NiZnZrO4 (C2)

The starting structure is that of Zn2TiO4 (P4322), with the Zn on one of its sites replaced by Ni, and Ti replaced by Zr.

Method
VASP relaxed the atoms and the lattice in PBE+U, with PBE PAW potentials (O, Ni_pv, Zn, Zr_sv), a 520 eV cutoff, Gaussian smearing of 0.05 eV, U = 6.2 eV on Ni d and 4×4×3 k-points along the computed cell's own vectors. r2SCAN was run once at that geometry, with no U, from the same starting spins. The spins are collinear and spin–orbit coupling is left out, so no moment has an orbital part. An atom's moment is the part within a sphere round it, so the atoms' moments needn't add up to the cell's. In a test, such moments on V to Ni lay typically 0.2 to 0.4 μB from measured ordered moments. In a test, a search of spin orders like the one below ended with antiparallel spins for three in four known antiferromagnets, and with parallel ones for seven in eight ferromagnets.

Computing times, on virtual CPUs of a shared Intel Xeon server
Method | k-points | Work | Runs | Total CPU time
PBE+U (VASP) | 4×4×3 | 1 cell of 28 atoms, relaxed | 9 | 11 h
r2SCAN (VASP) | 4×4×3 | 1 cell of 28 atoms, fixed geometry | 1 | 3.5 h
A total includes any relaxation, mostly from another method's geometry, and further runs for band edges, spin states, other properties or references, whose cells and meshes can differ.

The relaxed crystal lies within 0.1 Å of the higher symmetry C2221. In a test of crystals so near a higher symmetry, about one in twenty had stopped over 1 meV per atom short of its minimum. The PBE+U formation energy is against the pure elements, each relaxed by the same method but with no U on Ni. It includes the fitted corrections of Wang et al. (2021) that the Materials Project uses: −0.687 eV for each O and −2.541 eV for each Ni. In a test on known compounds, such values lay typically 0.05 eV per atom from measured enthalpies, and over 0.18 in one case of ten. It doesn't show whether the crystal is stable against other compounds.

Structure
The crystal is monoclinic (C2). Its 28-atom cell in fractional coordinates:
a, b, c = 6.313, 6.313, 8.562 Å; α, β, γ = 90.1°, 89.9°, 88.39°
O 0.521 0.7413 0.7431
O 0.5245 0.267 0.7553
O 0.7397 0.9922 0.5037
O 0.7529 0.0098 0.9976
O 0.7413 0.521 0.5069
O 0.7328 0.4763 0.9947
O 0.9922 0.7397 0.7463
O 0.9906 0.2479 0.7525
O 0.0098 0.7529 0.2524
O 0.0127 0.258 0.2491
O 0.267 0.5245 0.4947
O 0.2549 0.4737 0.0075
O 0.2479 0.9906 0.4975
O 0.258 0.0127 0.0009
O 0.4763 0.7328 0.2553
O 0.4737 0.2549 0.2425
Ni 0.2574 0.2574 0.625
Ni 0.2566 0.7429 0.8778
Ni 0.7429 0.2566 0.3722
Ni 0.7434 0.7434 0.125
Zn 0.999 0.2235 0.0013
Zn 0.0005 0.7817 0.5007
Zn 0.2235 0.999 0.2487
Zn 0.7817 0.0005 0.7493
Zr 0.2263 0.4991 0.2525
Zr 0.5002 0.774 0.4998
Zr 0.4991 0.2263 0.9975
Zr 0.774 0.5002 0.7502

Spin moments in μB, in the same order of atoms:
PBE+U: 0.02 0.02 0.03 −0.03 0.02 −0.02 0.03 0.03 −0.03 0.02 0.02 0.02 0.03 0.02 −0.02 0.02 1.80 1.82 1.82 −1.80 0.00 0.00 0.00 0.00 0.00 0.01 0.00 0.01
r2SCAN: 0.06 0.05 0.06 −0.05 0.06 −0.04 0.06 0.06 −0.05 0.06 0.05 0.06 0.06 0.06 −0.04 0.06 1.66 1.67 1.67 −1.66 0.01 0.00 0.01 0.00 0.00 0.00 0.00 0.00

Results
Net spin moment of the 28-atom cell: PBE+U gives 4.00 μB, r2SCAN gives 3.99 μB
Formation energy: PBE+U gives −2.369 eV/atom
Volume: PBE+U gives 12.18 Å³ per atom

In PBE+U the state given has antiparallel spins that don't cancel, and a gap at the computed k-points. Its spins started with sizes of 3 μB on Ni. The crystal was first relaxed from a start with parallel spins, and two other patterns of signs were then tried at that geometry. The lower lay 105 meV per atom of Ni below the first state, so it was relaxed in its turn and is the one given. The first had parallel spins, with a net moment of 8.00 μB for this cell. An order that wasn't tried may lie lower. The relaxation kept the symmetry of the atoms and their starting spins. Any distortions of under 0.02 Å were then averaged out. The crystal started in the space group P4322 and ended in C2. That change may belong to this one state at 0 K, and need not be seen in a sample.